Computed properties of Mg4Co (Ibam)

The starting structure is a calculated one from the Alexandria database (agm005545395).

PBEsol: plane-wave DFT (our DFT code), gave the structure
HSE06: hybrid DFT (our DFT code), at the PBEsol geometry
PET-OMat-S: machine-learned potential, relaxed for itself

Computing times, on virtual CPUs of a shared AMD EPYC server
Method | k-points | One run
PBEsol (our DFT code) | 6×6×6 | 78 s on 1 CPU
r2SCAN (VASP) | 6×6×6 | not given
HSE06 (our DFT code) | 6×6×6 | 74 s on 12 CPUs
HSE12 (our DFT code) | 6×6×6 | 87 s on 12 CPUs
PET-OMat-S | n/a | under 1 s on 1 CPU
PBEsol+DMFT (w2dynamics) | 8×8×8 | not given
One run is the wall time to compute the 10-atom cell from scratch, at fixed geometry with those k-points, plus any analysis of its bands, orbitals and charges, which differs between methods. DMFT's k-points and times are for primitive cells, which can have fewer atoms, and one run covers its bands and all the iterations of its loop.

HSE06 tends to make a metal's bands too wide and its moments too large, so a GGA is often nearer to measurement. The density of states is a broadened average over interpolated bands, and can be 20% or more from the value at the Fermi level itself. Bulk Mg4Co was computed with parallel spins. At its relaxed geometry under PBEsol, the lower of two antiparallel starts ends within 15 meV per magnetic atom, so the true order is left open.

The crystal is orthorhombic (Ibam). Its primitive cell in POSCAR format:
Mg4Co
1.0
0 0 5.1031
5.9817 0 0
-2.9909 6.3199 2.5515
Mg Co
8 2
Direct
0.3273 0.3204 0.3454
0.6727 0.6796 0.6546
0.1727 0.9749 0.6546
0.8273 0.0251 0.3454
0.0829 0.5837 0.8342
0.9171 0.4163 0.1658
0.4171 0.7494 0.1658
0.5829 0.2506 0.8342
0.75 0 0
0.25 0 0

Property | Method and value
Formation energy (eV/atom) | PBEsol gives 0.076, PET-OMat-S gives 0.062
Spin moment per atom (μB) | PBEsol gives 0.19, HSE06 gives 0.28
Volume per atom (Å³) | PBEsol gives 19.29, PET-OMat-S gives 19.85
Density of states at E_F (states/eV per atom) | PBEsol gives 0.54, HSE06 gives 0.34
Highest phonon at Γ (cm⁻¹) | PBEsol gives 282, PET-OMat-S gives 269

It has no band gap in PBEsol, and the states at the Fermi level are mainly Co d, Mg p and Mg s. It has none in HSE06 or HSE12 either. In Quantum ESPRESSO, PBEsol converged to another spin state. r2SCAN-L in the program VASP has no result, as it failed a test of convergence. Dynamical mean-field theory (PBEsol+DMFT in w2dynamics; U = 7.3 eV and J = 0.88 eV on Co d) describes the paramagnet at 600 K. Such results depend on U and J. The paramagnet is a Fermi liquid. It has a mass enhancement of 2.0 and no large unscreened d moment.

At 0 K, PBEsol finds a vibration that is very soft or unstable. In PBEsol it is unstable against its elements.